Relaxed structures: Rb2VCl3F

In Rb2VCl3F, every V atom was replaced by Nb or Ta. Each began in the structure of Rb2VCl3F, and the atoms and the lattice relaxed within its symmetry.

Rb2VCl3F (Immm), spin-polarized, not the ground state, relaxed in r2SCAN:
{"group": "Immm", "cell": {"a": 4.214, "b": 5.062, "c": 16.538}, "sites": [["Cl", "2d", 0, 0.5, 0], ["Cl", "4i", 0, 0, 0.153], ["F", "2b", 0, 0.5, 0.5], ["Rb", "4i", 0, 0, 0.3541], ["V", "2a", 0, 0, 0]]}

Rb2NbCl3F (Immm), relaxed in PBEsol (doubtful: two programs disagree under PBEsol):
{"group": "Immm", "cell": {"a": 4.298, "b": 4.846, "c": 16.466}, "sites": [["Cl", "2d", 0, 0.5, 0], ["Cl", "4i", 0, 0, 0.1562], ["F", "2b", 0, 0.5, 0.5], ["Nb", "2a", 0, 0, 0], ["Rb", "4i", 0, 0, 0.356]]}

Rb2NbCl3F (Immm), relaxed in HSE06:
{"group": "Immm", "cell": {"a": 4.247, "b": 5.166, "c": 16.749}, "sites": [["Cl", "2d", 0, 0.5, 0], ["Cl", "4i", 0, 0, 0.1541], ["F", "2b", 0, 0.5, 0.5], ["Nb", "2a", 0, 0, 0], ["Rb", "4i", 0, 0, 0.3554]]}

Rb2TaCl3F (Immm), relaxed in PBEsol:
{"group": "Immm", "cell": {"a": 4.303, "b": 4.797, "c": 16.364}, "sites": [["Cl", "2d", 0, 0.5, 0], ["Cl", "4i", 0, 0, 0.1553], ["F", "2b", 0, 0.5, 0.5], ["Rb", "4i", 0, 0, 0.3565], ["Ta", "2a", 0, 0, 0]]}

Rb2TaCl3F (Immm), relaxed in HSE06:
{"group": "Immm", "cell": {"a": 4.306, "b": 4.914, "c": 16.721}, "sites": [["Cl", "2d", 0, 0.5, 0], ["Cl", "4i", 0, 0, 0.1533], ["F", "2b", 0, 0.5, 0.5], ["Rb", "4i", 0, 0, 0.3563], ["Ta", "2a", 0, 0, 0]]}
